Relaxed structures: VNbO4

A uniaxial stress strained VNbO4 along [100]. Positive strain is tensile. Indices refer to the conventional cell of the ordered crystal (Cmmm). On the tetragonal axes of the simpler crystal in which V and Nb aren't told apart, [100] is of the type <110>. The atoms and the rest of the lattice relaxed, so that the only stress is the imposed one.

VNbO4 (Cmmm), -1% uniaxial strain along [100], spin-polarized, relaxed in PBEsol (VASP):
{"group": "Cmmm", "cell": {"a": 6.503, "b": 6.654, "c": 2.969}, "sites": [["Nb", "2b", 0, 0.5, 0], ["O", "4g", 0.1958, 0, 0], ["O", "4j", 0, 0.2972, 0.5], ["V", "2d", 0, 0, 0.5]]}

VNbO4 (Cmmm), -2% uniaxial strain along [100], spin-polarized, relaxed in PBEsol (VASP):
{"group": "Cmmm", "cell": {"a": 6.437, "b": 6.642, "c": 2.989}, "sites": [["Nb", "2b", 0, 0.5, 0], ["O", "4g", 0.1946, 0, 0], ["O", "4j", 0, 0.298, 0.5], ["V", "2d", 0, 0, 0.5]]}

VNbO4 (Cmmm), -3% uniaxial strain along [100], other dimensions held, spin-polarized, relaxed in PBEsol (VASP):
{"group": "Cmmm", "cell": {"a": 6.372, "b": 6.661, "c": 2.954}, "sites": [["Nb", "2b", 0, 0.5, 0], ["O", "4g", 0.1942, 0, 0], ["O", "4j", 0, 0.2961, 0.5], ["V", "2d", 0, 0, 0.5]]}
